Relaxed structures: MgCd2Te3

In MgCd2Te3, one Mg atom in 5 was replaced by Zn or Ga. All runs used one cell of 30 atoms, in which the atoms and the lattice relaxed.

Zn substituting for Mg in MgCd2Te3 (Imm2), 1 in 5, relaxed in PBEsol (VASP):
30
Lattice="6.8514 6.8418 3.2176 6.8514 -6.8418 3.2176 9.1354 0 -6.4355" pbc="T T T"
Te 9.133 0 -4.787
Mg 6.829 0 -3.234
Mg 11.442 0 -3.231
Te 6.872 -2.251 -1.601
Te 11.439 -2.281 -1.641
Te 15.956 -2.268 -1.626
Te 6.872 2.251 -1.601
Te 11.439 2.281 -1.641
Te 15.956 2.268 -1.626
Cd 4.573 -2.303 0.008
Cd 9.173 -2.26 0.019
Cd 13.688 -2.268 0.041
Cd 18.274 -2.26 -0.039
Cd 4.573 2.303 0.008
Cd 9.173 2.26 0.019
Cd 13.688 2.268 0.041
Cd 18.274 2.26 -0.039
Te 9.132 -4.575 1.604
Te 4.599 0 1.63
Te 18.233 0 1.633
Te 9.132 4.575 1.604
Te 9.248 0 1.699
Te 13.593 0 1.707
Cd 6.823 -4.579 3.204
Mg 6.894 0 3.205
Zn 11.417 0 3.215
Mg 15.941 0 3.215
Cd 6.823 4.579 3.204
Te 11.415 -2.166 4.744
Te 11.415 2.166 4.744

Ga substituting for Mg in MgCd2Te3 (Imm2), 1 in 5, relaxed in PBEsol (VASP):
30
Lattice="6.8599 6.9037 3.2289 6.8599 -6.9037 3.2289 9.1478 0 -6.4605" pbc="T T T"
Te 9.139 0 -4.836
Cd 16.002 -4.601 -3.226
Mg 6.854 0 -3.242
Mg 11.429 0 -3.244
Cd 16.002 4.601 -3.226
Te 6.874 -2.274 -1.626
Te 11.439 -2.283 -1.643
Te 16.004 -2.283 -1.629
Te 6.874 2.274 -1.626
Te 11.439 2.283 -1.643
Te 16.004 2.283 -1.629
Cd 4.576 -2.263 -0.006
Cd 9.168 -2.304 0.012
Cd 13.712 -2.311 0.012
Cd 18.295 -2.295 0.001
Cd 4.576 2.263 -0.006
Cd 9.168 2.304 0.012
Cd 13.712 2.311 0.012
Cd 18.295 2.295 0.001
Te 9.141 -4.624 1.596
Te 13.66 0 1.647
Te 18.274 0 1.636
Te 9.141 4.624 1.596
Te 4.59 0 1.659
Te 9.201 0 1.655
Mg 6.886 0 3.238
Mg 15.979 0 3.22
Ga 11.432 0 3.276
Te 11.43 -2.297 4.793
Te 11.43 2.297 4.793
